Relaxed structures: PdCu4In

In PdCu4In, a fraction x of the Pd atoms was replaced by Ni. Every composition used one cell of 12 atoms with 2 of these sites, and the atoms and the lattice relaxed.

PdCu4In (Cmmm), relaxed in r2SCAN (our DFT code):
{"group": "Cmmm", "cell": {"a": 4.206, "b": 7.284, "c": 5.352}, "sites": [["Cu", "8n", 0, "1/3", 0.2353], ["In", "2d", 0, 0, 0.5], ["Pd", "2a", 0, 0, 0]]}

PdCu4In (started in Cmmm), relaxed in PBEsol (our DFT code):
{"group": "P6/mmm", "cell": {"a": 4.184, "c": 5.323}, "sites": [["Cu", "4h", "1/3", "2/3", 0.2353], ["In", "1b", 0, 0, 0.5], ["Pd", "1a", 0, 0, 0]]}

PdCu4In (started in Cmmm), relaxed in SG4 (VASP):
{"group": "P6/mmm", "cell": {"a": 4.191, "c": 5.321}, "sites": [["Cu", "4h", "1/3", "2/3", 0.2357], ["In", "1b", 0, 0, 0.5], ["Pd", "1a", 0, 0, 0]]}

PdCu4In (Cmmm), relaxed in HSEsol (our DFT code):
{"group": "Cmmm", "cell": {"a": 4.206, "b": 7.276, "c": 5.3}, "sites": [["Cu", "8n", 0, 0.3333, 0.2368], ["In", "2d", 0, 0, 0.5], ["Pd", "2a", 0, 0, 0]]}

PdCu4In (Cmmm), relaxed in HSE06 (our DFT code):
{"group": "Cmmm", "cell": {"a": 4.269, "b": 7.381, "c": 5.359}, "sites": [["Cu", "8n", 0, 0.3333, 0.237], ["In", "2d", 0, 0, 0.5], ["Pd", "2a", 0, 0, 0]]}

PdCu4In (Cmmm), relaxed in vdW-DF2 (SIESTA):
{"group": "Cmmm", "cell": {"a": 4.408, "b": 7.641, "c": 5.625}, "sites": [["Cu", "8n", 0, 0.3334, 0.2325], ["In", "2d", 0, 0, 0.5], ["Pd", "2a", 0, 0, 0]]}

NiPdCu8In2 (Immm), relaxed in PBEsol (our DFT code):
{"group": "Immm", "cell": {"a": 4.156, "b": 7.21, "c": 10.483}, "sites": [["Cu", "8l", 0, 0.3311, 0.1174], ["Cu", "8l", 0, 0.3356, 0.3845], ["In", "4i", 0, 0, 0.2456], ["Ni", "2a", 0, 0, 0], ["Pd", "2c", 0, 0, 0.5]]}

NiPdCu8In2 (Immm), relaxed in SG4 (VASP):
{"group": "Immm", "cell": {"a": 4.165, "b": 7.224, "c": 10.481}, "sites": [["Cu", "8l", 0, 0.3313, 0.1176], ["Cu", "8l", 0, 0.3355, 0.3842], ["In", "4i", 0, 0, 0.2456], ["Ni", "2a", 0, 0, 0], ["Pd", "2c", 0, 0, 0.5]]}

NiPdCu8In2 (Immm), relaxed in HSEsol (our DFT code):
{"group": "Immm", "cell": {"a": 4.179, "b": 7.242, "c": 10.42}, "sites": [["Cu", "8l", 0, 0.3313, 0.1182], ["Cu", "8l", 0, 0.3354, 0.3836], ["In", "4i", 0, 0, 0.245], ["Ni", "2a", 0, 0, 0], ["Pd", "2c", 0, 0, 0.5]]}

NiPdCu8In2 (Immm), relaxed in HSE06 (our DFT code):
{"group": "Immm", "cell": {"a": 4.24, "b": 7.343, "c": 10.542}, "sites": [["Cu", "8l", 0, 0.3312, 0.1183], ["Cu", "8l", 0, 0.3354, 0.3835], ["In", "4i", 0, 0, 0.245], ["Ni", "2a", 0, 0, 0], ["Pd", "2c", 0, 0, 0.5]]}

NiPdCu8In2 (Immm), relaxed in vdW-DF2 (SIESTA):
{"group": "Immm", "cell": {"a": 4.369, "b": 7.583, "c": 11.07}, "sites": [["Cu", "8l", 0, 0.33, 0.1155], ["Cu", "8l", 0, 0.3365, 0.3867], ["In", "4i", 0, 0, 0.2461], ["Ni", "2a", 0, 0, 0], ["Pd", "2c", 0, 0, 0.5]]}

NiCu4In (P6/mmm), relaxed in r2SCAN (our DFT code):
{"group": "P6/mmm", "cell": {"a": 4.143, "c": 5.198}, "sites": [["Cu", "4h", "1/3", "2/3", 0.2299], ["In", "1b", 0, 0, 0.5], ["Ni", "1a", 0, 0, 0]]}

NiCu4In (P6/mmm), relaxed in PBEsol (our DFT code):
{"group": "P6/mmm", "cell": {"a": 4.127, "c": 5.17}, "sites": [["Cu", "4h", "1/3", "2/3", 0.2308], ["In", "1b", 0, 0, 0.5], ["Ni", "1a", 0, 0, 0]]}

NiCu4In (started in P6/mmm), relaxed in HSE06 (our DFT code):
{"group": "Cmmm", "cell": {"a": 4.209, "b": 7.283, "c": 5.193}, "sites": [["Cu", "8n", 0, 0.3333, 0.2329], ["In", "2d", 0, 0, 0.5], ["Ni", "2a", 0, 0, 0]]}
